Relaxed structures: SrCaRh4Sn4

A uniaxial stress strained SrCaRh4Sn4 along [001]. Positive strain is tensile. Indices refer to the conventional cell of the ordered crystal (Cmmm). On the tetragonal axes of the simpler crystal in which Ca and Sr aren't told apart, [001] is of the type <110>. The atoms and the rest of the lattice relaxed, so that the only stress is the imposed one.

SrCaRh4Sn4 (Cmmm), relaxed in HSE12s:
{"group": "Cmmm", "cell": {"a": 6.228, "b": 11.301, "c": 6.226}, "sites": [["Ca", "2a", 0, 0, 0], ["Rh", "8m", 0.25, 0.25, 0.2477], ["Sn", "4i", 0, 0.3695, 0], ["Sn", "4j", 0, 0.133, 0.5], ["Sr", "2c", 0, 0.5, 0.5]]}

SrCaRh4Sn4 (Cmmm), -1.5% uniaxial strain along [001], relaxed in r2SCAN:
{"group": "Cmmm", "cell": {"a": 6.248, "b": 11.482, "c": 6.138}, "sites": [["Ca", "2a", 0, 0, 0], ["Rh", "8m", 0.25, 0.25, 0.248], ["Sn", "4i", 0, 0.3712, 0], ["Sn", "4j", 0, 0.1308, 0.5], ["Sr", "2c", 0, 0.5, 0.5]]}

SrCaRh4Sn4 (Cmmm), -1.5% uniaxial strain along [001], relaxed in PBEsol:
{"group": "Cmmm", "cell": {"a": 6.188, "b": 11.432, "c": 6.083}, "sites": [["Ca", "2a", 0, 0, 0], ["Rh", "8m", 0.25, 0.25, 0.2479], ["Sn", "4i", 0, 0.3728, 0], ["Sn", "4j", 0, 0.1292, 0.5], ["Sr", "2c", 0, 0.5, 0.5]]}

SrCaRh4Sn4 (Cmmm), -1.5% uniaxial strain along [001], relaxed in HSE12s:
{"group": "Cmmm", "cell": {"a": 6.234, "b": 11.375, "c": 6.135}, "sites": [["Ca", "2a", 0, 0, 0], ["Rh", "8m", 0.25, 0.25, 0.2478], ["Sn", "4i", 0, 0.3701, 0], ["Sn", "4j", 0, 0.1323, 0.5], ["Sr", "2c", 0, 0.5, 0.5]]}

SrCaRh4Sn4 (Cmmm), +1.5% uniaxial strain along [001], relaxed in r2SCAN:
{"group": "Cmmm", "cell": {"a": 6.22, "b": 11.344, "c": 6.325}, "sites": [["Ca", "2a", 0, 0, 0], ["Rh", "8m", 0.25, 0.25, 0.2476], ["Sn", "4i", 0, 0.3704, 0], ["Sn", "4j", 0, 0.1321, 0.5], ["Sr", "2c", 0, 0.5, 0.5]]}

SrCaRh4Sn4 (Cmmm), +1.5% uniaxial strain along [001], relaxed in PBEsol:
{"group": "Cmmm", "cell": {"a": 6.164, "b": 11.287, "c": 6.268}, "sites": [["Ca", "2a", 0, 0, 0], ["Rh", "8m", 0.25, 0.25, 0.2476], ["Sn", "4i", 0, 0.3718, 0], ["Sn", "4j", 0, 0.1306, 0.5], ["Sr", "2c", 0, 0.5, 0.5]]}

SrCaRh4Sn4 (Cmmm), +1.5% uniaxial strain along [001], relaxed in HSE12s:
{"group": "Cmmm", "cell": {"a": 6.221, "b": 11.223, "c": 6.322}, "sites": [["Ca", "2a", 0, 0, 0], ["Rh", "8m", 0.25, 0.25, 0.2476], ["Sn", "4i", 0, 0.3688, 0], ["Sn", "4j", 0, 0.1338, 0.5], ["Sr", "2c", 0, 0.5, 0.5]]}

SrCaRh4Sn4 (Cmmm), +3% uniaxial strain along [001], relaxed in r2SCAN:
{"group": "Cmmm", "cell": {"a": 6.209, "b": 11.26, "c": 6.419}, "sites": [["Ca", "2a", 0, 0, 0], ["Rh", "8m", 0.25, 0.25, 0.2475], ["Sn", "4i", 0, 0.3696, 0], ["Sn", "4j", 0, 0.1329, 0.5], ["Sr", "2c", 0, 0.5, 0.5]]}

SrCaRh4Sn4 (Cmmm), +3% uniaxial strain along [001], relaxed in PBEsol:
{"group": "Cmmm", "cell": {"a": 6.153, "b": 11.208, "c": 6.361}, "sites": [["Ca", "2a", 0, 0, 0], ["Rh", "8m", 0.25, 0.25, 0.2475], ["Sn", "4i", 0, 0.3711, 0], ["Sn", "4j", 0, 0.1314, 0.5], ["Sr", "2c", 0, 0.5, 0.5]]}

SrCaRh4Sn4 (Cmmm), +3% uniaxial strain along [001], relaxed in HSE12s:
{"group": "Cmmm", "cell": {"a": 6.209, "b": 11.152, "c": 6.416}, "sites": [["Ca", "2a", 0, 0, 0], ["Rh", "8m", 0.25, 0.25, 0.2476], ["Sn", "4i", 0, 0.3681, 0], ["Sn", "4j", 0, 0.1345, 0.5], ["Sr", "2c", 0, 0.5, 0.5]]}

SrCaRh4Sn4 (Cmmm), +3% uniaxial strain along [001], relaxed in HSE06:
{"group": "Cmmm", "cell": {"a": 6.207, "b": 11.211, "c": 6.418}, "sites": [["Ca", "2a", 0, 0, 0], ["Rh", "8m", 0.25, 0.25, 0.2475], ["Sn", "4i", 0, 0.3689, 0], ["Sn", "4j", 0, 0.1338, 0.5], ["Sr", "2c", 0, 0.5, 0.5]]}

SrCaRh4Sn4 (Cmmm), +3% uniaxial strain along [001], other dimensions held, relaxed in r2SCAN:
{"group": "Cmmm", "cell": {"a": 6.236, "b": 11.409, "c": 6.419}, "sites": [["Ca", "2a", 0, 0, 0], ["Rh", "8m", 0.25, 0.25, 0.2475], ["Sn", "4i", 0, 0.369, 0], ["Sn", "4j", 0, 0.1336, 0.5], ["Sr", "2c", 0, 0.5, 0.5]]}

SrCaRh4Sn4 (Cmmm), +3% uniaxial strain along [001], other dimensions held, relaxed in PBEsol:
{"group": "Cmmm", "cell": {"a": 6.179, "b": 11.353, "c": 6.361}, "sites": [["Ca", "2a", 0, 0, 0], ["Rh", "8m", 0.25, 0.25, 0.2475], ["Sn", "4i", 0, 0.3706, 0], ["Sn", "4j", 0, 0.132, 0.5], ["Sr", "2c", 0, 0.5, 0.5]]}

SrCaRh4Sn4 (Cmmm), +3% uniaxial strain along [001], other dimensions held, relaxed in HSE12s:
{"group": "Cmmm", "cell": {"a": 6.225, "b": 11.302, "c": 6.416}, "sites": [["Ca", "2a", 0, 0, 0], ["Rh", "8m", 0.25, 0.25, 0.2475], ["Sn", "4i", 0, 0.3676, 0], ["Sn", "4j", 0, 0.1352, 0.5], ["Sr", "2c", 0, 0.5, 0.5]]}
